Computed properties of KBaTi2O6 (P4/mmm)

The starting structure is that of KTiO3 (P4mm), with 1/2 of the K replaced by Ba in one ordered arrangement.

Method
VASP relaxed the cell in LDA, with PBE PAW potentials (O, K_sv, Ti_sv, Ba_sv), a 520 eV cutoff, Gaussian smearing of 0.1 eV. A copy was also relaxed with the machine-learned potential SevenNet-0.

Computing times, on virtual CPUs of a shared server
Method | k-points | One run
LDA (VASP) | 8×4×8 | 3.1 min on 2 CPUs
SevenNet-0 | n/a | under 1 s on 1 CPU
One run is the wall time to compute the 10-atom cell from scratch, at fixed geometry with those k-points, plus any analysis of its bands, orbitals and charges, which differs between methods.

A machine-learned potential finds that this structure, once disturbed, distorts and gains at least 12 meV per atom. The density of states is a broadened average over interpolated bands, and can be 20% or more from the value at the Fermi level itself. The k-mesh alone can make changes of about 3% in the density of states, so its trend here is hardly resolved.

Structure
The crystal is tetragonal (P4/mmm). Its primitive cell in JSON:
{"lattice_angstrom": [[3.9114, 0.0, 0.0], [0.0, 0.0, -7.8687], [0.0, 3.9114, 0.0]], "species": ["O", "O", "O", "O", "O", "O", "K", "Ti", "Ti", "Ba"], "fractional": [[0.5, 0.7506, 0.5795], [0.0, 0.0, 0.5795], [0.0, 0.7506, 0.0795], [0.5, 0.2494, 0.5795], [0.0, 0.5, 0.5795], [0.0, 0.2494, 0.0795], [0.5, 0.5, 0.0795], [0.0, 0.7408, 0.5795], [0.0, 0.2592, 0.5795], [0.5, 0.0, 0.0795]]}

Properties
Formation energy (eV/atom): LDA gives −3.090, SevenNet-0 gives −2.710
Volume per atom (Å³): LDA gives 12.04, SevenNet-0 gives 12.83
Density of states at E_F (states/eV per atom): LDA gives 0.49

It has no band gap in LDA, and the states at the Fermi level are mainly O p.

Stability
At 0 K, SevenNet-0 finds it unstable, with imaginary vibration at the zone centre (down to 214i cm⁻¹).